Relaxed structures: SnGe2O6

In SnGe2O6, a fraction x of the Ge atoms was replaced by Si. Every composition used one cell of 9 atoms with 2 of these sites, and the atoms and the lattice relaxed.

SnGe2O6 (C2), relaxed in vdW-DF (SIESTA):
{"group": "C2", "cell": {"a": 9.194, "b": 5.038, "c": 6.061, "beta": 90.35}, "sites": [["Ge", "4c", 0.224, 0.2236, 0.1577], ["O", "4c", 0.0438, 0.327, 0.2349], ["O", "4c", 0.158, 0.8011, 0.61], ["O", "4c", 0.2109, 0.8707, 0.0984], ["Sn", "2b", 0, 0.5551, 0.5]]}

SnSiGeO6 (P1), relaxed in vdW-DF (SIESTA):
9
Lattice="4.6213 -2.4978 -0.0189 4.59 2.4401 -0.0197 -0.0249 -0.0006 5.881" pbc="T T T"
O 2.014 -0.668 0.478
Ge 2.08 1.09 0.893
O 5.045 -0.987 1.423
O 3.221 1.499 2.231
Sn 4.609 0.235 2.957
O 6.069 1.42 3.656
O 4.031 -0.868 4.525
Si 7.103 1.063 4.914
O 7.152 -0.577 5.215

SnSi2O6 (C2), relaxed in vdW-DF (SIESTA):
{"group": "C2", "cell": {"a": 9.22, "b": 4.855, "c": 5.716, "beta": 90.77}, "sites": [["O", "4c", 0.0635, 0.3071, 0.2403], ["O", "4c", 0.1531, 0.7994, 0.6331], ["O", "4c", 0.2284, 0.8929, 0.0881], ["Si", "4c", 0.2281, 0.225, 0.1554], ["Sn", "2b", 0, 0.5511, 0.5]]}
